Relaxed structures: HfWCSi

A uniaxial stress strained HfWCSi along [1-100]. Positive strain is tensile. Indices refer to the conventional cell of the ordered crystal (R3m). The atoms and the rest of the lattice relaxed, so that the only stress is the imposed one.

HfWCSi (R3m), -2% uniaxial strain along [1-100], relaxed in PBEsol:
{"group": "Cm", "cell": {"a": 5.417, "b": 3.202, "c": 6.668, "beta": 105.89}, "sites": [["C", "2a", 0.2448, 0.5, 0.2334], ["Hf", "2a", 0.4762, 0, 0.4316], ["Si", "2a", 0.2567, 0, 0.7711], ["W", "2a", 0.0224, 0, 0.0638]]}

HfWCSi (R3m), -1% uniaxial strain along [1-100], relaxed in PBEsol:
{"group": "Cm", "cell": {"a": 5.472, "b": 3.197, "c": 6.637, "beta": 106.08}, "sites": [["C", "2a", 0.2554, 0, 0.7668], ["Hf", "2a", 0.0231, 0.5, 0.5683], ["Si", "2a", 0.2431, 0.5, 0.2285], ["W", "2a", 0.4784, 0.5, 0.9364]]}

HfWCSi (R3m), +1% uniaxial strain along [1-100], relaxed in PBEsol:
{"group": "Cm", "cell": {"a": 5.583, "b": 3.186, "c": 6.578, "beta": 106.3}, "sites": [["C", "2a", 0.2559, 0, 0.7671], ["Hf", "2a", 0.0225, 0.5, 0.5681], ["Si", "2a", 0.2425, 0.5, 0.2281], ["W", "2a", 0.4791, 0.5, 0.9368]]}

HfWCSi (R3m), +2% uniaxial strain along [1-100], relaxed in PBEsol:
{"group": "Cm", "cell": {"a": 5.638, "b": 3.181, "c": 6.549, "beta": 106.39}, "sites": [["C", "2a", 0.2561, 0, 0.7673], ["Hf", "2a", 0.0225, 0.5, 0.5679], ["Si", "2a", 0.2422, 0.5, 0.2278], ["W", "2a", 0.4792, 0.5, 0.9369]]}

HfWCSi (R3m), +2% uniaxial strain along [1-100], other dimensions held, relaxed in PBEsol:
{"group": "Cm", "cell": {"a": 5.638, "b": 3.191, "c": 6.616, "beta": 106.5}, "sites": [["C", "2a", 0.256, 0, 0.7675], ["Hf", "2a", 0.022, 0.5, 0.5694], ["Si", "2a", 0.2425, 0.5, 0.2271], ["W", "2a", 0.4796, 0.5, 0.936]]}
